Relaxed structures: Zr2Ta3WC6

One point defect at a time was put into Zr2Ta3WC6: Zr vacancy; W-on-Zr antisite; O interstitial. The perfect cell has 36 atoms. Its lattice was held, and the atoms relaxed.

Zr2Ta3WC6 (P-3m1), relaxed in r2SCAN (VASP):
{"group": "P-3m1", "cell": {"a": 3.2, "c": 15.669}, "sites": [["C", "2c", 0, 0, 0.239], ["C", "2d", "1/3", "2/3", 0.4194], ["C", "2d", "1/3", "2/3", 0.9221], ["Ta", "1b", 0, 0, 0.5], ["Ta", "2d", "1/3", "2/3", 0.1593], ["W", "1a", 0, 0, 0], ["Zr", "2d", "1/3", "2/3", 0.6698]]}

Zr2Ta3WC6 (P-3m1), relaxed in PBEsol (VASP):
{"group": "P-3m1", "cell": {"a": 3.179, "c": 15.572}, "sites": [["C", "2c", 0, 0, 0.2394], ["C", "2d", "1/3", "2/3", 0.0778], ["C", "2d", "1/3", "2/3", 0.5807], ["Ta", "1b", 0, 0, 0.5], ["Ta", "2d", "1/3", "2/3", 0.8404], ["W", "1a", 0, 0, 0], ["Zr", "2d", "1/3", "2/3", 0.3302]]}

A neutral Zr vacancy in Zr2Ta3WC6 (P-3m1), 36-atom cell, relaxed in r2SCAN (VASP) (doubtful: the cells may differ in a second way, such as a distortion that only some of them made, so their differences needn't come from the stated change):
{"group": "P31m", "cell": {"a": 5.542, "c": 15.669}, "sites": [["C", "1a", 0, 0, 0.0832], ["C", "1a", 0, 0, 0.5806], ["C", "2b", "1/3", "2/3", 0.0758], ["C", "2b", "1/3", "2/3", 0.5813], ["C", "3c", 0, 0.3336, 0.7605], ["C", "3c", 0, 0.3448, 0.2363], ["C", "3c", 0, 0.6544, 0.9229], ["C", "3c", 0, 0.6572, 0.4225], ["Ta", "1a", 0, 0, 0.8399], ["Ta", "2b", "1/3", "2/3", 0.841], ["Ta", "3c", 0, 0.3275, 0.4977], ["Ta", "3c", 0, 0.6759, 0.1628], ["W", "3c", 0, 0.301, 0.9971], ["Zr", "2b", "1/3", "2/3", 0.3307], ["Zr", "3c", 0, 0.6653, 0.6697]]}

A neutral Zr vacancy in Zr2Ta3WC6 (P-3m1), 36-atom cell, relaxed in PBEsol (VASP) (doubtful: the cells may differ in a second way, such as a distortion that only some of them made, so their differences needn't come from the stated change):
{"group": "P31m", "cell": {"a": 5.507, "c": 15.572}, "sites": [["C", "1a", 0, 0, 0.4194], ["C", "1a", 0, 0, 0.9175], ["C", "2b", "1/3", "2/3", 0.419], ["C", "2b", "1/3", "2/3", 0.924], ["C", "3c", 0, 0.3406, 0.5783], ["C", "3c", 0, 0.3444, 0.0771], ["C", "3c", 0, 0.6571, 0.7629], ["C", "3c", 0, 0.6664, 0.2399], ["Ta", "1a", 0, 0, 0.1596], ["Ta", "2b", "1/3", "2/3", 0.1594], ["Ta", "3c", 0, 0.3237, 0.837], ["Ta", "3c", 0, 0.6721, 0.5021], ["W", "3c", 0, 0.6934, 0.0022], ["Zr", "2b", "1/3", "2/3", 0.6693], ["Zr", "3c", 0, 0.3344, 0.3305]]}

A neutral W-on-Zr antisite in Zr2Ta3WC6 (P-3m1), 36-atom cell, relaxed in r2SCAN (VASP) (doubtful: the cells may differ in a second way, such as a distortion that only some of them made, so their differences needn't come from the stated change):
{"group": "P31m", "cell": {"a": 5.542, "c": 15.669}, "sites": [["C", "1a", 0, 0, 0.0872], ["C", "1a", 0, 0, 0.577], ["C", "2b", "1/3", "2/3", 0.0778], ["C", "2b", "1/3", "2/3", 0.5791], ["C", "3c", 0, 0.3315, 0.2421], ["C", "3c", 0, 0.3342, 0.7601], ["C", "3c", 0, 0.6543, 0.9236], ["C", "3c", 0, 0.6708, 0.4168], ["Ta", "1a", 0, 0, 0.8392], ["Ta", "2b", "1/3", "2/3", 0.8407], ["Ta", "3c", 0, 0.3355, 0.4972], ["Ta", "3c", 0, 0.6655, 0.163], ["W", "1a", 0, 0, 0.3302], ["W", "3c", 0, 0.2973, 0.9984], ["Zr", "2b", "1/3", "2/3", 0.3301], ["Zr", "3c", 0, 0.6663, 0.6692]]}

A neutral W-on-Zr antisite in Zr2Ta3WC6 (P-3m1), 36-atom cell, relaxed in PBEsol (VASP):
{"group": "P31m", "cell": {"a": 5.507, "c": 15.572}, "sites": [["C", "1a", 0, 0, 0.423], ["C", "1a", 0, 0, 0.9176], ["C", "2b", "1/3", "2/3", 0.4208], ["C", "2b", "1/3", "2/3", 0.9213], ["C", "3c", 0, 0.3278, 0.584], ["C", "3c", 0, 0.3354, 0.077], ["C", "3c", 0, 0.6667, 0.2399], ["C", "3c", 0, 0.6726, 0.7574], ["Ta", "1a", 0, 0, 0.16], ["Ta", "2b", "1/3", "2/3", 0.1594], ["Ta", "3c", 0, 0.3348, 0.8379], ["Ta", "3c", 0, 0.6636, 0.5027], ["W", "1a", 0, 0, 0.6683], ["W", "3c", 0, 0.6733, 0.9989], ["Zr", "2b", "1/3", "2/3", 0.6703], ["Zr", "3c", 0, 0.3335, 0.3313]]}

A neutral O interstitial in Zr2Ta3WC6 (P-3m1), 36-atom cell, relaxed in r2SCAN (VASP):
{"group": "P31m", "cell": {"a": 5.542, "c": 15.669}, "sites": [["C", "1a", 0, 0, 0.43], ["C", "1a", 0, 0, 0.9239], ["C", "2b", "1/3", "2/3", 0.4214], ["C", "2b", "1/3", "2/3", 0.9184], ["C", "3c", 0, 0.33, 0.0747], ["C", "3c", 0, 0.3333, 0.5836], ["C", "3c", 0, 0.6146, 0.2364], ["C", "3c", 0, 0.667, 0.7613], ["O", "1a", 0, 0, 0.2724], ["Ta", "1a", 0, 0, 0.1447], ["Ta", "2b", "1/3", "2/3", 0.1638], ["Ta", "3c", 0, 0.327, 0.8404], ["Ta", "3c", 0, 0.6685, 0.504], ["W", "3c", 0, 0.645, 0.9965], ["Zr", "1a", 0, 0, 0.6709], ["Zr", "2b", "1/3", "2/3", 0.6712], ["Zr", "3c", 0, 0.3313, 0.3346]]}

A neutral O interstitial in Zr2Ta3WC6 (P-3m1), 36-atom cell, relaxed in PBEsol (VASP):
{"group": "P31m", "cell": {"a": 5.507, "c": 15.572}, "sites": [["C", "1a", 0, 0, 0.0765], ["C", "1a", 0, 0, 0.5701], ["C", "2b", "1/3", "2/3", 0.081], ["C", "2b", "1/3", "2/3", 0.5786], ["C", "3c", 0, 0.3336, 0.2391], ["C", "3c", 0, 0.3781, 0.7639], ["C", "3c", 0, 0.6664, 0.4163], ["C", "3c", 0, 0.6691, 0.9252], ["O", "1a", 0, 0, 0.7247], ["Ta", "1a", 0, 0, 0.8522], ["Ta", "2b", "1/3", "2/3", 0.8383], ["Ta", "3c", 0, 0.332, 0.4961], ["Ta", "3c", 0, 0.6714, 0.1597], ["W", "3c", 0, 0.3473, 0.0034], ["Zr", "1a", 0, 0, 0.3287], ["Zr", "2b", "1/3", "2/3", 0.3288], ["Zr", "3c", 0, 0.6654, 0.666]]}
